Relaxed structures: RuB2

The outermost plane of Ru on both faces of a (100) film of RuB2 was replaced by Fe, Co or Ir. The film has 15 atoms in its cell. They relaxed, at the in-plane lattice that an earlier step gave it.

A (100) film of RuB2, about 7 Å thick, relaxed in PBEsol:
15
Lattice="4.625 0 0 0 4.0238 0 0 0 18.6997" pbc="T T F"
B 0.855 1.459 6.574
B 3.77 1.459 6.574
Ru 0 3.425 6.675
Ru 2.312 0.579 7.844
B 1.413 2.563 7.902
B 3.212 2.563 7.902
B 0.911 1.474 9.35
B 3.714 1.474 9.35
Ru 0 3.426 9.35
B 1.413 2.563 10.797
B 3.212 2.563 10.797
Ru 2.312 0.579 10.855
Ru 0 3.425 12.025
B 0.855 1.459 12.126
B 3.77 1.459 12.126

A (100) film of RuB2, about 7 Å thick, with Co for the outermost Ru, relaxed in PBEsol:
15
Lattice="4.625 0 0 0 4.0238 0 0 0 18.5524" pbc="T T F"
B 0.826 1.434 6.53
B 3.799 1.434 6.53
Co 0 3.407 6.715
Ru 2.312 0.6 7.748
B 1.405 2.579 7.808
B 3.22 2.579 7.808
B 0.915 1.484 9.276
B 3.71 1.484 9.276
Ru 0 3.438 9.276
B 1.405 2.579 10.745
B 3.22 2.579 10.745
Ru 2.312 0.6 10.804
Co 0 3.407 11.838
B 0.826 1.434 12.022
B 3.799 1.434 12.022

A (100) film of RuB2, about 7 Å thick, with Ir for the outermost Ru, relaxed in PBEsol:
15
Lattice="4.625 0 0 0 4.0238 0 0 0 18.5524" pbc="T T F"
B 0.859 1.458 6.428
B 3.766 1.458 6.428
Ir 0 3.417 6.589
Ru 2.312 0.612 7.723
B 1.423 2.558 7.833
B 3.202 2.558 7.833
B 0.916 1.462 9.276
B 3.709 1.462 9.276
Ru 0 3.429 9.276
B 1.423 2.558 10.72
B 3.202 2.558 10.72
Ru 2.312 0.612 10.829
Ir 0 3.417 11.964
B 0.859 1.458 12.125
B 3.766 1.458 12.125
